Relaxed structures: Ni3In2Bi2

Films of Ni3In2Bi2 with (001) faces were cut to different thicknesses. Each has the bulk's composition, and bare surfaces. Indices refer to the conventional cell of the ordered crystal (C2/m). The in-plane lattice was held at the bulk's, and all atoms relaxed.

The (001) surface of Ni3In2Bi2 (C2/m), 5.1 Å film, relaxed in PBEsol (VASP):
7
Lattice="4.1332 0 0 -2.0666 6.2778 0 0 0 16.375" pbc="T T F"
Bi 0 0.334 6.404
In 0 3.376 7.292
Ni 2.067 1.787 7.466
Ni 2.067 4.622 8.187
Ni 0 1.179 8.909
In 0 5.868 9.083
Bi 2.067 2.632 9.971

The (001) surface of Ni3In2Bi2 (C2/m), 10.2 Å film, relaxed in PBEsol (VASP):
14
Lattice="4.1332 0 0 -2.0666 6.2778 0 0 0 21.4922" pbc="T T F"
In 0 4.067 6.715
Ni 2.067 2.529 6.9
Bi 0 0.891 7.074
Ni 2.067 4.796 8.033
In 0 5.457 9.442
Bi 2.067 2.499 9.483
Ni 0 0.762 9.8
Ni 2.067 0.548 11.693
Bi 2.067 5.088 12.009
In 0 2.13 12.05
Ni 2.067 2.791 13.459
Bi 2.067 0.418 14.418
Ni 2.067 5.058 14.593
In 0 3.52 14.777

The (001) surface of Ni3In2Bi2 (C2/m), 15.4 Å film, relaxed in PBEsol (VASP):
21
Lattice="4.1332 0 0 -2.0666 6.2778 0 0 0 26.6093" pbc="T T F"
In 0 3.994 6.734
Ni 2.067 2.448 6.858
Bi 0 0.792 7.055
Ni 2.067 4.721 8.086
Bi 2.067 2.409 9.421
In 0 5.341 9.532
Ni 0 0.675 9.803
Ni 2.067 0.684 11.629
In 0 2.348 11.891
Bi 2.067 5.313 12.207
Ni 2.067 2.965 13.305
Bi 2.067 0.618 14.402
In 0 3.583 14.718
Ni 2.067 5.247 14.98
Ni 0 5.255 16.806
In 0 0.59 17.077
Bi 2.067 3.522 17.188
Ni 2.067 1.209 18.524
Bi 0 5.139 19.555
Ni 2.067 3.483 19.751
In 0 1.937 19.875
